Relaxed structures: SiGe7N16

In SiGe7N16, every N atom was replaced by P or As. Each began in the structure of SiGe7N16, and the atoms and the lattice relaxed within its symmetry.

SiGe7N16 (R-3), relaxed in r2SCAN (VASP):
{"group": "R-3", "cell": {"a": 6.578, "c": 16.116}, "sites": [["Ge", "3b", 0, 0, 0.5], ["Ge", "9d", 0, 0.5, 0.5], ["Ge", "9e", 0, 0.5, 0], ["N", "6c", 0, 0, 0.2054], ["N", "6c", 0, 0, 0.2953], ["N", "18f", 0.0466, 0.2643, 0.066], ["N", "18f", 0.0468, 0.2745, 0.5684], ["Si", "3a", 0, 0, 0]]}

SiGe7P16 (R-3), relaxed in PBEsol (GPAW):
{"group": "R-3", "cell": {"a": 8.355, "c": 20.437}, "sites": [["Ge", "3a", 0, 0, 0], ["Ge", "9d", 0, 0.5, 0.5], ["Ge", "9e", 0, 0.5, 0], ["P", "6c", 0, 0, 0.1974], ["P", "6c", 0, 0, 0.3015], ["P", "18f", 0.0278, 0.7634, 0.066], ["P", "18f", 0.028, 0.7719, 0.5641], ["Si", "3b", 0, 0, 0.5]]}
